Relaxed structures: HfNbO4

Films of HfNbO4 with (001) faces were cut to different thicknesses. Each has the bulk's composition, and bare surfaces. Indices refer to the conventional cell of the ordered crystal (P21/c). On the tetragonal axes of the simpler crystal in which Nb and Hf aren't told apart, (001) is of the type {101}. The in-plane lattice was held at the bulk's, and all atoms relaxed.

The (001) surface of HfNbO4 (P21/c), 5.3 Å film, relaxed in PBE (Quantum ESPRESSO):
12
Lattice="5.7723 0 0 0 4.8545 0 0 0 17.352" pbc="T T F"
O 3.506 1.055 6.49
O 0.535 1.222 6.727
Hf 2.157 2.174 7.453
Nb 4.875 0.396 7.633
O 3.823 3.509 7.828
O 0.916 3.779 8.145
O 2.476 1.352 9.207
O 5.342 1.082 9.524
Nb 4.29 2.823 9.719
Hf 1.235 4.602 9.899
O 2.858 3.649 10.625
O 5.659 3.482 10.862

The (001) surface of HfNbO4 (P21/c), 8.0 Å film, relaxed in PBE (Quantum ESPRESSO):
18
Lattice="5.7723 0 0 0 4.8545 0 0 0 20.0085" pbc="T T F"
O 3.632 1.029 6.581
O 0.727 1.306 6.612
Nb 5.113 0.216 7.361
Hf 2.257 2.351 7.463
O 4.016 3.445 8.082
O 1.067 3.884 8.137
O 5.192 1.007 9.149
O 2.341 1.432 9.215
Hf 1.101 0 10.004
Nb 3.987 2.427 10.004
O 5.633 3.422 10.793
O 2.783 3.847 10.859
O 1.136 0.97 11.871
O 3.959 1.409 11.927
Hf 5.718 2.503 12.546
Nb 2.862 4.639 12.647
O 1.475 3.548 13.396
O 4.343 3.826 13.427

The (001) surface of HfNbO4 (P21/c), 10.6 Å film, relaxed in PBE (Quantum ESPRESSO):
24
Lattice="5.7723 0 0 0 4.8545 0 0 0 22.6651" pbc="T T F"
O 3.691 1.027 6.615
O 0.734 1.281 6.616
Nb 5.152 0.254 7.492
Hf 2.28 2.288 7.477
O 3.99 3.468 7.974
O 1.025 3.848 8.063
O 5.306 1.022 9.231
O 2.426 1.399 9.23
Nb 4.022 2.593 9.992
Hf 1.255 4.683 10.012
O 5.723 3.379 10.856
O 2.947 3.885 11
O 3.838 1.457 11.665
O 1.062 0.952 11.809
Nb 2.763 0.166 12.674
Hf 5.53 2.255 12.653
O 1.479 3.449 13.434
O 4.359 3.827 13.435
O 5.76 1.421 14.602
O 2.795 1.041 14.691
Nb 1.633 2.681 15.173
Hf 4.505 4.715 15.188
O 0.278 3.708 16.049
O 3.094 3.454 16.05
